Computed properties of Ca3MgAg2 (P4/mmm)

The starting structure is a calculated one from the Alexandria database (agm003430812).

How was it computed?
r2SCAN: meta-GGA DFT (our DFT code), gave the structure
HSE06: hybrid DFT (our DFT code), relaxed for itself

Computing times, on virtual CPUs of a shared AMD EPYC server
Method | k-points | One run
r2SCAN (our DFT code) | 10×10×3 | 41 s on 1 CPU
r2SCAN+SOC (our DFT code) | 10×10×3 | 48 s on 2 CPUs
MS0 (VASP) | 10×10×3 | not given
HISS (our DFT code) | 8×8×3 | 35 s on 4 CPUs
HSE06 (our DFT code) | 8×8×3 | 38 s on 4 CPUs
One run is the wall time to compute the 6-atom cell from scratch, at fixed geometry with those k-points, plus any analysis of its bands, orbitals and charges, which differs between methods.

The plasma energy is the unscreened one, from the bands' slopes on the Fermi surface, which was sampled on a fine grid of its own, and not on the k-mesh. It is not the plasmon's energy, which is shifted by transitions between bands. Among metals that have been measured, Drude fits to optical data mostly come within 10% of such values for simple and noble metals. They are up to about 40% lower for transition metals and their compounds, and lower still for strongly correlated ones. The mean over directions is a root mean square. The product ρλ of resistivity and mean free path follows from the Fermi surface alone, which was sampled on a fine grid of its own, and not on the k-mesh. It assumes one mean free path λ for all electrons, and gives neither ρ nor λ by itself. The smaller it is, the less resistivity a thin film's or wire's surfaces add. As a guide to real films it is rough: among metals that have been measured, fits to resistivity against thickness match it for some, and are larger for most, at times tenfold. The mean over directions is a harmonic one. HSE06 tends to make a metal's bands too wide and its moments too large, so a GGA is often nearer to measurement.

Where are the atoms?
The crystal is tetragonal (P4/mmm). Its primitive cell in JSON:
{"lattice_angstrom": [[3.6708, 0.0, 0.0], [0.0, 3.6708, 0.0], [0.0, 0.0, 12.0763]], "species": ["Mg", "Ca", "Ca", "Ca", "Ag", "Ag"], "fractional": [[0.5, 0.5, 0.5], [0.0, 0.0, 0.0], [0.0, 0.0, 0.3061], [0.0, 0.0, 0.6939], [0.5, 0.5, 0.1555], [0.5, 0.5, 0.8445]]}

What does the calculation predict?
Property | Method and value
Formation energy (eV/atom) | r2SCAN gives −0.208, HSE06 gives −0.195
Volume per atom (Å³) | r2SCAN gives 27.12, HSE06 gives 28.18
Drude plasma energy (mean over directions), in eV | r2SCAN gives 5.56
Resistivity times mean free path, ρλ (mean over directions), in 10⁻¹⁶ Ω m² | r2SCAN gives 11.4

It has no band gap in r2SCAN. It has none in HISS or HSE06 either.

What is known of its stability?
At 0 K, PBEsol in our DFT code finds no imaginary vibration in a supercell of 192 atoms.